Relaxed structures: Ga2TeSe

One point defect at a time was put into Ga2TeSe: Se vacancy; Ga-on-Se antisite; H interstitial. The perfect cell has 32 atoms. Its lattice was held, and the atoms relaxed.

A neutral Se vacancy in Ga2TeSe (P-6m2), 32-atom cell, relaxed in PBE+D3(BJ) (GPAW):
31
Lattice="7.8797 0 0 -3.9399 6.8241 0 0 0 16.2031" pbc="T T T"
Ga 0.01 2.242 1.104
Ga -1.992 5.709 1.104
Ga 1.936 5.665 1.162
Ga 3.914 2.258 1.324
Se -0.047 4.52 2.223
Se 1.965 1.133 2.347
Se 5.924 1.105 2.292
Se 3.921 4.575 2.292
Te -0.012 2.281 5.571
Te 3.955 2.282 5.585
Te -1.969 5.67 5.571
Te 1.965 5.682 5.561
Ga 1.966 3.409 6.907
Ga -0.003 6.82 6.907
Ga 3.939 6.822 6.9
Ga -1.963 3.414 6.958
Ga 1.967 3.408 9.346
Ga -0.003 6.821 9.346
Ga 3.939 6.822 9.342
Ga -1.962 3.415 9.414
Te 0.025 2.256 10.723
Te 3.919 2.261 10.707
Te -1.972 5.715 10.723
Te 1.968 5.684 10.685
Se 5.885 1.089 13.804
Se 3.887 4.549 13.804
Se -0.107 4.486 13.91
Ga 0.233 1.948 14.808
Ga -2.135 6.05 14.808
Ga 1.849 5.615 14.91
Ga 4.314 2.489 15.094

A neutral Ga-on-Se antisite in Ga2TeSe (P-6m2), 32-atom cell, spin-polarized, relaxed in PBE+D3(BJ) (GPAW):
{"group": "P3m1", "cell": {"a": 7.88, "c": 16.203}, "sites": [["Ga", "1a", 0, 0, 0.8474], ["Ga", "1b", "1/3", "2/3", 0.0733], ["Ga", "1b", "1/3", "2/3", 0.9208], ["Ga", "1c", "2/3", "1/3", 0.4327], ["Ga", "1c", "2/3", "1/3", 0.5858], ["Ga", "3d", 0.1665, 0.3331, 0.4281], ["Ga", "3d", 0.1668, 0.3336, 0.5791], ["Ga", "3d", 0.3313, 0.1656, 0.9158], ["Ga", "3d", 0.3318, 0.1659, 0.07], ["Se", "1a", 0, 0, 0.1414], ["Se", "3d", 0.0001, 0.5, 0.8518], ["Se", "3d", 0.5003, 0.0005, 0.1404], ["Te", "1b", "1/3", "2/3", 0.3451], ["Te", "1b", "1/3", "2/3", 0.6618], ["Te", "3d", 0.3258, 0.1629, 0.6654], ["Te", "3d", 0.3366, 0.1683, 0.3466]]}

A neutral H interstitial in Ga2TeSe (P-6m2), 32-atom cell, relaxed in PBE+D3(BJ) (GPAW):
33
Lattice="7.8797 0 0 -3.9399 6.8241 0 0 0 16.2031" pbc="T T T"
Ga 0.17 2.379 1.22
Ga 3.668 2.378 1.216
Ga 1.918 5.409 1.216
Ga -2.018 5.665 1.261
Se 5.852 1.111 1.959
Se 1.923 1.092 2.459
Se -0.068 4.542 2.459
Se 3.906 4.536 2.454
H 5.836 1.101 3.463
Te 3.92 2.25 5.562
Te -0.053 2.251 5.568
Te -2.008 5.671 5.574
Te 1.933 5.692 5.562
Ga 1.935 3.398 6.894
Ga 5.871 3.4 6.93
Ga -0.04 6.808 6.93
Ga 3.905 6.807 6.93
Ga 1.936 3.399 9.355
Ga 5.87 3.397 9.37
Ga -0.038 6.809 9.372
Ga 3.902 6.807 9.37
Te -0.035 2.261 10.705
Te 3.901 2.261 10.712
Te -2.008 5.671 10.713
Te 1.933 5.67 10.712
Se 1.92 1.099 13.843
Se -0.064 4.535 13.843
Se 3.899 4.533 13.846
Se 5.853 1.111 14.002
Ga 0.003 2.283 14.958
Ga 3.831 2.283 14.958
Ga 1.917 5.598 14.958
Ga -2.02 5.664 14.981
